Relaxed structures: Sc3HfSn2C2

In Sc3HfSn2C2, every Sn atom was replaced by Al, Ga or Sb. Each began in the structure of Sc3HfSn2C2, and the atoms and the lattice relaxed within its symmetry.

Sc3HfSn2C2 (P3m1), relaxed in LDA (GPAW):
{"group": "P3m1", "cell": {"a": 3.295, "c": 14.469}, "sites": [["C", "1c", "2/3", "1/3", 0.4191], ["C", "1c", "2/3", "1/3", 0.914], ["Hf", "1b", "1/3", "2/3", 0.834], ["Sc", "1a", 0, 0, 0.0001], ["Sc", "1a", 0, 0, 0.3362], ["Sc", "1b", "1/3", "2/3", 0.5008], ["Sn", "1a", 0, 0, 0.6693], ["Sn", "1b", "1/3", "2/3", 0.1672]]}

Sc3HfSn2C2 (P3m1), relaxed in LAK (VASP):
{"group": "P3m1", "cell": {"a": 3.397, "c": 14.816}, "sites": [["C", "1c", "2/3", "1/3", 0.4192], ["C", "1c", "2/3", "1/3", 0.9126], ["Hf", "1b", "1/3", "2/3", 0.835], ["Sc", "1a", 0, 0, 0.3362], ["Sc", "1a", 0, 0, 0.9998], ["Sc", "1b", "1/3", "2/3", 0.5006], ["Sn", "1a", 0, 0, 0.6704], ["Sn", "1b", "1/3", "2/3", 0.1669]]}

Sc3HfSn2C2 (P3m1), relaxed in mBEEF (VASP):
{"group": "P3m1", "cell": {"a": 3.356, "c": 14.656}, "sites": [["C", "1c", "2/3", "1/3", 0.4192], ["C", "1c", "2/3", "1/3", 0.9115], ["Hf", "1b", "1/3", "2/3", 0.8345], ["Sc", "1a", 0, 0, 0.0002], ["Sc", "1a", 0, 0, 0.3354], ["Sc", "1b", "1/3", "2/3", 0.5017], ["Sn", "1a", 0, 0, 0.6714], ["Sn", "1b", "1/3", "2/3", 0.1666]]}

Sc3HfAl2C2 (P3m1), relaxed in PBEsol (our DFT code):
{"group": "P3m1", "cell": {"a": 3.254, "c": 14.764}, "sites": [["Al", "1a", 0, 0, 0.6702], ["Al", "1b", "1/3", "2/3", 0.1666], ["C", "1c", "2/3", "1/3", 0.4193], ["C", "1c", "2/3", "1/3", 0.9122], ["Hf", "1b", "1/3", "2/3", 0.8321], ["Sc", "1a", 0, 0, 0.0006], ["Sc", "1a", 0, 0, 0.3363], ["Sc", "1b", "1/3", "2/3", 0.5032]]}

Sc3HfAl2C2 (P3m1), relaxed in LDA (GPAW):
{"group": "P3m1", "cell": {"a": 3.226, "c": 14.629}, "sites": [["Al", "1a", 0, 0, 0.6699], ["Al", "1b", "1/3", "2/3", 0.1669], ["C", "1c", "2/3", "1/3", 0.4191], ["C", "1c", "2/3", "1/3", 0.9129], ["Hf", "1b", "1/3", "2/3", 0.8321], ["Sc", "1a", 0, 0, 0.0008], ["Sc", "1a", 0, 0, 0.336], ["Sc", "1b", "1/3", "2/3", 0.503]]}

Sc3HfAl2C2 (P3m1), relaxed in LAK (VASP):
{"group": "P3m1", "cell": {"a": 3.307, "c": 14.871}, "sites": [["Al", "1a", 0, 0, 0.6701], ["Al", "1b", "1/3", "2/3", 0.1664], ["C", "1c", "2/3", "1/3", 0.4187], ["C", "1c", "2/3", "1/3", 0.9116], ["Hf", "1b", "1/3", "2/3", 0.8327], ["Sc", "1a", 0, 0, 0.0032], ["Sc", "1a", 0, 0, 0.3349], ["Sc", "1b", "1/3", "2/3", 0.5031]]}

Sc3HfAl2C2 (P3m1), relaxed in mBEEF (VASP):
{"group": "P3m1", "cell": {"a": 3.291, "c": 14.779}, "sites": [["Al", "1a", 0, 0, 0.671], ["Al", "1b", "1/3", "2/3", 0.1659], ["C", "1c", "2/3", "1/3", 0.4194], ["C", "1c", "2/3", "1/3", 0.9097], ["Hf", "1b", "1/3", "2/3", 0.8328], ["Sc", "1a", 0, 0, 0.0018], ["Sc", "1a", 0, 0, 0.3354], ["Sc", "1b", "1/3", "2/3", 0.5047]]}

Sc3HfGa2C2 (P3m1), relaxed in PBEsol (our DFT code):
{"group": "P3m1", "cell": {"a": 3.265, "c": 14.291}, "sites": [["C", "1c", "2/3", "1/3", 0.4189], ["C", "1c", "2/3", "1/3", 0.9123], ["Ga", "1a", 0, 0, 0.6691], ["Ga", "1b", "1/3", "2/3", 0.1663], ["Hf", "1b", "1/3", "2/3", 0.8302], ["Sc", "1a", 0, 0, 0.0052], ["Sc", "1a", 0, 0, 0.3332], ["Sc", "1b", "1/3", "2/3", 0.5055]]}

Sc3HfGa2C2 (P3m1), relaxed in LDA (GPAW):
{"group": "P3m1", "cell": {"a": 3.236, "c": 14.132}, "sites": [["C", "1c", "2/3", "1/3", 0.4186], ["C", "1c", "2/3", "1/3", 0.913], ["Ga", "1a", 0, 0, 0.6687], ["Ga", "1b", "1/3", "2/3", 0.1663], ["Hf", "1b", "1/3", "2/3", 0.8301], ["Sc", "1a", 0, 0, 0.0058], ["Sc", "1a", 0, 0, 0.3326], ["Sc", "1b", "1/3", "2/3", 0.5055]]}

Sc3HfGa2C2 (P3m1), relaxed in LAK (VASP):
{"group": "P3m1", "cell": {"a": 3.331, "c": 14.483}, "sites": [["C", "1c", "2/3", "1/3", 0.4179], ["C", "1c", "2/3", "1/3", 0.9116], ["Ga", "1a", 0, 0, 0.6695], ["Ga", "1b", "1/3", "2/3", 0.166], ["Hf", "1b", "1/3", "2/3", 0.8319], ["Sc", "1a", 0, 0, 0.007], ["Sc", "1a", 0, 0, 0.3325], ["Sc", "1b", "1/3", "2/3", 0.5041]]}

Sc3HfGa2C2 (P3m1), relaxed in mBEEF (VASP):
{"group": "P3m1", "cell": {"a": 3.314, "c": 14.29}, "sites": [["C", "1c", "2/3", "1/3", 0.4183], ["C", "1c", "2/3", "1/3", 0.9095], ["Ga", "1a", 0, 0, 0.6717], ["Ga", "1b", "1/3", "2/3", 0.1655], ["Hf", "1b", "1/3", "2/3", 0.8312], ["Sc", "1a", 0, 0, 0.0064], ["Sc", "1a", 0, 0, 0.332], ["Sc", "1b", "1/3", "2/3", 0.506]]}

Sc3HfSb2C2 (P3m1), relaxed in LDA (GPAW):
{"group": "P3m1", "cell": {"a": 3.337, "c": 13.934}, "sites": [["C", "1c", "2/3", "1/3", 0.4189], ["C", "1c", "2/3", "1/3", 0.9141], ["Hf", "1b", "1/3", "2/3", 0.8315], ["Sb", "1a", 0, 0, 0.6693], ["Sb", "1b", "1/3", "2/3", 0.1674], ["Sc", "1a", 0, 0, 0.0024], ["Sc", "1a", 0, 0, 0.3341], ["Sc", "1b", "1/3", "2/3", 0.5029]]}

Sc3HfSb2C2 (P3m1), relaxed in LAK (VASP):
{"group": "P3m1", "cell": {"a": 3.451, "c": 14.17}, "sites": [["C", "1c", "2/3", "1/3", 0.419], ["C", "1c", "2/3", "1/3", 0.9125], ["Hf", "1b", "1/3", "2/3", 0.8321], ["Sb", "1a", 0, 0, 0.6708], ["Sb", "1b", "1/3", "2/3", 0.167], ["Sc", "1a", 0, 0, 0.0033], ["Sc", "1a", 0, 0, 0.3334], ["Sc", "1b", "1/3", "2/3", 0.5024]]}

Sc3HfSb2C2 (P3m1), relaxed in mBEEF (VASP):
{"group": "P3m1", "cell": {"a": 3.404, "c": 14.052}, "sites": [["C", "1c", "2/3", "1/3", 0.4195], ["C", "1c", "2/3", "1/3", 0.911], ["Hf", "1b", "1/3", "2/3", 0.8309], ["Sb", "1a", 0, 0, 0.672], ["Sb", "1b", "1/3", "2/3", 0.1663], ["Sc", "1a", 0, 0, 0.0028], ["Sc", "1a", 0, 0, 0.333], ["Sc", "1b", "1/3", "2/3", 0.505]]}

Sc3HfAl2C2 (P3m1), held on the lattice of Sc3HfSn2C2, relaxed in r2SCAN (our DFT code):
{"group": "P3m1", "cell": {"a": 3.363, "c": 14.677}, "sites": [["Al", "1a", 0, 0, 0.6703], ["Al", "1b", "1/3", "2/3", 0.1662], ["C", "1c", "2/3", "1/3", 0.4191], ["C", "1c", "2/3", "1/3", 0.9106], ["Hf", "1b", "1/3", "2/3", 0.8328], ["Sc", "1a", 0, 0, 0.0021], ["Sc", "1a", 0, 0, 0.3366], ["Sc", "1b", "1/3", "2/3", 0.5029]]}

Sc3HfAl2C2 (P3m1), held on the lattice of Sc3HfSn2C2, relaxed in PBEsol (our DFT code):
{"group": "P3m1", "cell": {"a": 3.326, "c": 14.633}, "sites": [["Al", "1a", 0, 0, 0.6703], ["Al", "1b", "1/3", "2/3", 0.1664], ["C", "1c", "2/3", "1/3", 0.4192], ["C", "1c", "2/3", "1/3", 0.9114], ["Hf", "1b", "1/3", "2/3", 0.8327], ["Sc", "1a", 0, 0, 0.0009], ["Sc", "1a", 0, 0, 0.3366], ["Sc", "1b", "1/3", "2/3", 0.503]]}

Sc3HfAl2C2 (P3m1), held on the lattice of Sc3HfSn2C2, relaxed in LDA (GPAW):
{"group": "P3m1", "cell": {"a": 3.295, "c": 14.47}, "sites": [["Al", "1a", 0, 0, 0.67], ["Al", "1b", "1/3", "2/3", 0.1665], ["C", "1c", "2/3", "1/3", 0.4191], ["C", "1c", "2/3", "1/3", 0.912], ["Hf", "1b", "1/3", "2/3", 0.8325], ["Sc", "1a", 0, 0, 0.0012], ["Sc", "1a", 0, 0, 0.3363], ["Sc", "1b", "1/3", "2/3", 0.503]]}

Sc3HfAl2C2 (P3m1), held on the lattice of Sc3HfSn2C2, relaxed in LAK (VASP):
{"group": "P3m1", "cell": {"a": 3.396, "c": 14.815}, "sites": [["Al", "1a", 0, 0, 0.6702], ["Al", "1b", "1/3", "2/3", 0.166], ["C", "1c", "2/3", "1/3", 0.4185], ["C", "1c", "2/3", "1/3", 0.9105], ["Hf", "1b", "1/3", "2/3", 0.8337], ["Sc", "1a", 0, 0, 0.0036], ["Sc", "1a", 0, 0, 0.3358], ["Sc", "1b", "1/3", "2/3", 0.5024]]}

Sc3HfAl2C2 (P3m1), held on the lattice of Sc3HfSn2C2, relaxed in mBEEF (VASP):
{"group": "P3m1", "cell": {"a": 3.356, "c": 14.656}, "sites": [["Al", "1a", 0, 0, 0.6709], ["Al", "1b", "1/3", "2/3", 0.1657], ["C", "1c", "2/3", "1/3", 0.4191], ["C", "1c", "2/3", "1/3", 0.9088], ["Hf", "1b", "1/3", "2/3", 0.8333], ["Sc", "1a", 0, 0, 0.0025], ["Sc", "1a", 0, 0, 0.3359], ["Sc", "1b", "1/3", "2/3", 0.5043]]}
